Nb2W2CN2 (P1)

Nb2W2CN2 was built from Nb2Cr2CN2 (Imm2; itself made from Nb4N3 by substitution) by replacing Cr by W, then rearranging the C and N atoms into a pattern of space group P1.

Method
Structure relaxed by r2SCAN in our DFT code. Also run on that structure: the hybrid HSE06 (our DFT code). Relaxed separately: PBEsol (our DFT code).

Computing times, on virtual CPUs of a shared AMD EPYC server
Method | k-points | One run
r2SCAN (our DFT code) | 7×7×6 | 3 min on 2 CPUs
r2SCAN (VASP) | 7×7×6 | not given
PBEsol (our DFT code) | 7×7×6 | 3.6 min on 1 CPU
r2SCAN+SOC (our DFT code) | 7×7×6 | 3.1 min on 6 CPUs
HSE06 (our DFT code) | 7×7×6 | 2.9 min on 8 CPUs
HSEsol (our DFT code) | 7×7×6 | 3 min on 8 CPUs
One run is the wall time to compute the 14-atom cell from scratch, at fixed geometry with those k-points, plus any analysis of its bands, orbitals and charges, which differs between methods.

The formation energy's elemental references include diamond-cubic C. HSE06 tends to make a metal's bands too wide and its moments too large, so a GGA is often nearer to measurement. The density of states is a broadened average over interpolated bands, and can be 20% or more from the value at the Fermi level itself.

Structure
The crystal is triclinic (P1). Its primitive cell in extended XYZ format, in Å:
14
Lattice="-2.1792 2.174 4.3197 2.1733 -2.1553 4.3074 4.3464 4.3232 0.0063" pbc="T T T"
C 2.164 0.033 6.341
C 4.343 4.315 0.114
N 2.171 4.309 6.361
N 0.013 2.181 6.415
N 4.34 2.183 6.404
N 2.177 2.176 4.419
W 2.16 -0.07 4.224
W 2.148 4.392 4.252
W 0.002 0.109 2.355
W 2.181 2.096 6.719
Nb 0.031 0.008 6.506
Nb 2.137 2.18 2.172
Nb 0.021 2.171 4.251
Nb 4.318 2.157 4.211

Properties
Property | Method and value
Formation energy (eV/atom) | r2SCAN gives −0.530, PBEsol gives −0.578
Volume per atom (Å³) | r2SCAN gives 11.60, PBEsol gives 11.38
Density of states within 0.4 eV of E_F (states/eV per atom) | r2SCAN gives 0.31, HSE06 gives 0.24, PBEsol gives 0.35

It has no band gap in r2SCAN, and the states at the Fermi level are mainly W d and Nb d. It has none in HSE06 or HSEsol either.

Stability
At 0 K, the machine-learned potential PET-MAD-S 1.6 finds no imaginary vibration in a supercell of 56 atoms.